Relaxed structures: AlAg3

In AlAg3, every Al atom was replaced by Fe, Ni or Sb. Each began in the structure of AlAg3, and the atoms and the lattice relaxed within its symmetry.

FeAg3 (Pm-3m), spin-polarized, not the ground state, relaxed in PBE (VASP):
{"group": "Pm-3m", "cell": {"a": 4.065}, "sites": [["Ag", "3d", 0, 0, 0.5], ["Fe", "1b", 0.5, 0.5, 0.5]]}

NiAg3 (Pm-3m), relaxed in PBE (VASP):
{"group": "Pm-3m", "cell": {"a": 4.002}, "sites": [["Ag", "3d", 0, 0, 0.5], ["Ni", "1b", 0.5, 0.5, 0.5]]}

Ag3Sb (Pm-3m), relaxed in PBE (VASP):
{"group": "Pm-3m", "cell": {"a": 4.291}, "sites": [["Ag", "3d", 0, 0, 0.5], ["Sb", "1b", 0.5, 0.5, 0.5]]}

FeAg3 (Pm-3m), held on the lattice of AlAg3, spin-polarized, relaxed in PBE (VASP):
{"group": "Pm-3m", "cell": {"a": 4.093}, "sites": [["Ag", "3d", 0, 0, 0.5], ["Fe", "1b", 0.5, 0.5, 0.5]]}
